Relaxed structures: ZnPb2SnO5

In ZnPb2SnO5, one O atom in 20 (site 2 of 5) was replaced by N or Cl. All runs used one cell of 36 atoms, in which the atoms and the lattice relaxed.

ZnPb2SnO5 (P3m1), relaxed in rev-vdW-DF2 (VASP):
{"group": "P3m1", "cell": {"a": 3.349, "c": 14.847}, "sites": [["O", "1a", 0, 0, 0.0229], ["O", "1b", "1/3", "2/3", 0.4212], ["O", "1b", "1/3", "2/3", 0.7596], ["O", "1c", "2/3", "1/3", 0.2915], ["O", "1c", "2/3", "1/3", 0.5942], ["Pb", "1b", "1/3", "2/3", 0.1022], ["Pb", "1c", "2/3", "1/3", 0.8386], ["Sn", "1a", 0, 0, 0.3611], ["Zn", "1a", 0, 0, 0.6088]]}

N substituting for O (site 2 of 5) in ZnPb2SnO5 (P3m1), 1 in 20, spin-polarized, relaxed in rev-vdW-DF2 (VASP):
{"group": "P3m1", "cell": {"a": 6.695, "c": 14.615}, "sites": [["N", "1a", 0, 0, 0.7225], ["O", "1a", 0, 0, 0.3967], ["O", "1b", "1/3", "2/3", 0.2358], ["O", "1b", "1/3", "2/3", 0.5898], ["O", "1c", "2/3", "1/3", 0.9833], ["O", "3d", 0.0001, 0.5001, 0.3978], ["O", "3d", 0.1667, 0.3333, 0.9787], ["O", "3d", 0.3344, 0.1672, 0.2343], ["O", "3d", 0.3379, 0.1689, 0.5805], ["O", "3d", 0.5033, 0.0067, 0.7178], ["Pb", "1a", 0, 0, 0.1538], ["Pb", "1b", "1/3", "2/3", 0.8966], ["Pb", "3d", 0.0008, 0.5004, 0.1539], ["Pb", "3d", 0.3355, 0.1678, 0.8967], ["Sn", "1c", "2/3", "1/3", 0.6423], ["Sn", "3d", 0.1634, 0.3268, 0.6501], ["Zn", "1c", "2/3", "1/3", 0.3874], ["Zn", "3d", 0.1667, 0.3334, 0.3876]]}

Cl substituting for O (site 2 of 5) in ZnPb2SnO5 (P3m1), 1 in 20, spin-polarized, relaxed in rev-vdW-DF2 (VASP):
{"group": "P3m1", "cell": {"a": 6.803, "c": 15.286}, "sites": [["Cl", "1a", 0, 0, 0.7475], ["O", "1a", 0, 0, 0.3935], ["O", "1b", "1/3", "2/3", 0.2442], ["O", "1b", "1/3", "2/3", 0.558], ["O", "1c", "2/3", "1/3", 0.0015], ["O", "3d", 0.0199, 0.51, 0.6938], ["O", "3d", 0.1697, 0.3393, 0.9832], ["O", "3d", 0.3134, 0.1567, 0.5782], ["O", "3d", 0.3346, 0.1673, 0.2397], ["O", "3d", 0.5004, 0.0008, 0.4004], ["Pb", "1a", 0, 0, 0.1669], ["Pb", "1b", "1/3", "2/3", 0.9013], ["Pb", "3d", 0.0027, 0.5014, 0.1663], ["Pb", "3d", 0.3443, 0.1722, 0.9172], ["Sn", "1c", "2/3", "1/3", 0.6368], ["Sn", "3d", 0.1756, 0.3512, 0.6232], ["Zn", "1c", "2/3", "1/3", 0.389], ["Zn", "3d", 0.1671, 0.3343, 0.3852]]}
